Relaxed structures: SiO2

In SiO2, one Si atom in 8 was replaced by Zn or Se. All runs used one cell of 24 atoms, in which the atoms and the lattice relaxed.

Zn substituting for Si in SiO2 (P41212), 1 in 8, spin-polarized, relaxed in HSE06:
{"group": "C2", "cell": {"a": 15.324, "b": 7.431, "c": 7.119, "beta": 114.99}, "sites": [["O", "4c", 0.0254, 0.4222, 0.7018], ["O", "4c", 0.0349, 0.9389, 0.2528], ["O", "4c", 0.0826, 0.6207, 0.0468], ["O", "4c", 0.0941, 0.1777, 0.5405], ["O", "4c", 0.1607, 0.3044, 0.0521], ["O", "4c", 0.1768, 0.8578, 0.6155], ["O", "4c", 0.1967, 0.5791, 0.8612], ["O", "4c", 0.2108, 0.0841, 0.3717], ["Si", "2b", 0, 0.2979, 0.5], ["Si", "4c", 0.1154, 0.481, 0.9123], ["Si", "4c", 0.1306, 0.0126, 0.4445], ["Si", "4c", 0.2497, 0.2083, 0.238], ["Zn", "2a", 0, 0.8287, 0]]}

Zn substituting for Si in SiO2 (P41212), 1 in 8, spin-polarized, relaxed in PBEsol:
{"group": "C2", "cell": {"a": 15.778, "b": 7.162, "c": 7.152, "beta": 116.12}, "sites": [["O", "4c", 0.0295, 0.4382, 0.7045], ["O", "4c", 0.0372, 0.9363, 0.2448], ["O", "4c", 0.0919, 0.1824, 0.5368], ["O", "4c", 0.1055, 0.6554, 0.0463], ["O", "4c", 0.1566, 0.3009, 0.0599], ["O", "4c", 0.1728, 0.8505, 0.6233], ["O", "4c", 0.2094, 0.5517, 0.8629], ["O", "4c", 0.2135, 0.0834, 0.3921], ["Si", "2b", 0, 0.3072, 0.5], ["Si", "4c", 0.1236, 0.4876, 0.9162], ["Si", "4c", 0.1292, 0.0094, 0.4448], ["Si", "4c", 0.247, 0.1998, 0.2428], ["Zn", "2a", 0, 0.8014, 0]]}

Zn substituting for Si in SiO2 (P41212), 1 in 8, spin-polarized, relaxed in r2SCAN:
{"group": "C2", "cell": {"a": 15.01, "b": 7.222, "c": 7.06, "beta": 115.52}, "sites": [["O", "4c", 0.0226, 0.4376, 0.7027], ["O", "4c", 0.0281, 0.9473, 0.2562], ["O", "4c", 0.089, 0.6399, 0.0548], ["O", "4c", 0.0979, 0.1859, 0.5521], ["O", "4c", 0.1509, 0.2978, 0.0625], ["O", "4c", 0.1714, 0.846, 0.6248], ["O", "4c", 0.2075, 0.5616, 0.8822], ["O", "4c", 0.2149, 0.0684, 0.3843], ["Si", "2b", 0, 0.3091, 0.5], ["Si", "4c", 0.116, 0.4838, 0.9215], ["Si", "4c", 0.1291, 0.0087, 0.4528], ["Si", "4c", 0.2471, 0.1958, 0.2368], ["Zn", "2a", 0, 0.8455, 0]]}

Se substituting for Si in SiO2 (P41212), 1 in 8, relaxed in HSE06:
{"group": "C2", "cell": {"a": 16.103, "b": 6.728, "c": 7.302, "beta": 113.9}, "sites": [["O", "4c", 0.0404, 0.1015, 0.8859], ["O", "4c", 0.0499, 0.5661, 0.3958], ["O", "4c", 0.0751, 0.841, 0.6689], ["O", "4c", 0.1108, 0.2777, 0.2356], ["O", "4c", 0.1656, 0.1791, 0.7493], ["O", "4c", 0.1673, 0.6478, 0.243], ["O", "4c", 0.2018, 0.9154, 0.0298], ["O", "4c", 0.2225, 0.4476, 0.5766], ["Se", "2a", 0, 0.2742, 0], ["Si", "2b", 0, 0.7053, 0.5], ["Si", "4c", 0.1226, 0.0078, 0.8358], ["Si", "4c", 0.1376, 0.4807, 0.3643], ["Si", "4c", 0.2444, 0.7955, 0.2379]]}

Se substituting for Si in SiO2 (P41212), 1 in 8, relaxed in PBEsol:
{"group": "C2", "cell": {"a": 15.979, "b": 6.68, "c": 7.231, "beta": 113.77}, "sites": [["O", "4c", 0.0354, 0.0885, 0.873], ["O", "4c", 0.0462, 0.5544, 0.3843], ["O", "4c", 0.0798, 0.8319, 0.6642], ["O", "4c", 0.1169, 0.2738, 0.2286], ["O", "4c", 0.1618, 0.1864, 0.7367], ["O", "4c", 0.1642, 0.6564, 0.2327], ["O", "4c", 0.2067, 0.9264, 0.0275], ["O", "4c", 0.2249, 0.4578, 0.5729], ["Se", "2a", 0, 0.2676, 0], ["Si", "2b", 0, 0.6958, 0.5], ["Si", "4c", 0.1231, 0.0073, 0.8293], ["Si", "4c", 0.1383, 0.4812, 0.357], ["Si", "4c", 0.2451, 0.8042, 0.2385]]}

Se substituting for Si in SiO2 (P41212), 1 in 8, relaxed in r2SCAN:
{"group": "C2", "cell": {"a": 15.884, "b": 6.62, "c": 7.205, "beta": 113.74}, "sites": [["O", "4c", 0.0356, 0.0895, 0.8731], ["O", "4c", 0.0467, 0.5522, 0.3851], ["O", "4c", 0.0798, 0.8309, 0.6642], ["O", "4c", 0.1174, 0.2717, 0.2282], ["O", "4c", 0.1618, 0.1879, 0.7356], ["O", "4c", 0.1639, 0.6564, 0.2309], ["O", "4c", 0.2068, 0.9286, 0.0274], ["O", "4c", 0.2256, 0.4579, 0.5715], ["Se", "2a", 0, 0.2676, 0], ["Si", "2b", 0, 0.6938, 0.5], ["Si", "4c", 0.1231, 0.0079, 0.8281], ["Si", "4c", 0.1388, 0.4801, 0.3562], ["Si", "4c", 0.2448, 0.8061, 0.2383]]}
